Orthorhombic In4GaBSb6 from first principles

In4GaBSb6 was built from In4GaBAs6 (C222; itself made from In2GaAs3 by substitution) by replacing As by Sb.

Method
r2SCAN: meta-GGA DFT, gave the structure
PBEsol: plane-wave DFT, relaxed for itself
PET-OMat-S: machine-learned potential, relaxed for itself

Computing times, on virtual CPUs of a shared AMD EPYC server
Method | k-points | One run
r2SCAN | 6×6×6 | 2.6 min on 2 CPUs
PBEsol | 6×6×6 | 2.9 min on 1 CPU
HSE06 | 6×6×6 | 2.4 min on 16 CPUs
PET-OMat-S | n/a | under 1 s on 1 CPU
One run is the wall time to compute the 12-atom cell from scratch, at fixed geometry with those k-points, plus any analysis of its bands, orbitals and charges, which differs between methods.

The hardness isn't simulated, but is estimated as 0.151 times the shear modulus, by Teter's empirical rule. In tests on known covalent crystals, that was typically within 20% of the measured hardness, and at times 50% off. It leaves out the hardening of real samples by alloying, dopants and other defects. The density of states is a broadened average over interpolated bands, and can be 20% or more from the value at the Fermi level itself.

Properties
Property | Method and value
Formation energy (eV/atom) | r2SCAN gives −0.044, PBEsol gives 0.085, PET-OMat-S gives 0.053
Volume per atom (Å³) | r2SCAN gives 30.87, PBEsol gives 30.32, PET-OMat-S gives 31.88
Bulk modulus (GPa) | PBEsol gives 49, PET-OMat-S gives 43
Vickers hardness estimate (GPa) | PBEsol gives 3.6, PET-OMat-S gives 3.3
Density of states within 0.4 eV of E_F (states/eV per atom) | r2SCAN gives 0.06, PBEsol gives 0.09

It has no band gap in r2SCAN.

Stability
At 0 K, PBEsol finds no imaginary vibration at the zone centre.

Structure
data_In4GaBSb6
_symmetry_space_group_name_H-M 'C222'
_symmetry_Int_Tables_number 21
_cell_length_a 6.239
_cell_length_b 19.008
_cell_length_c 6.247
_cell_angle_alpha 90
_cell_angle_beta 90
_cell_angle_gamma 90
loop_
_atom_site_label
_atom_site_fract_x
_atom_site_fract_y
_atom_site_fract_z
B1 0 0 0
Ga1 0 0.5 0.5
Sb1 0.25 0.25 0.2619
Sb2 0.2734 0.5686 0.2224
In1 0 0.3379 0
In2 0 0.1569 0.5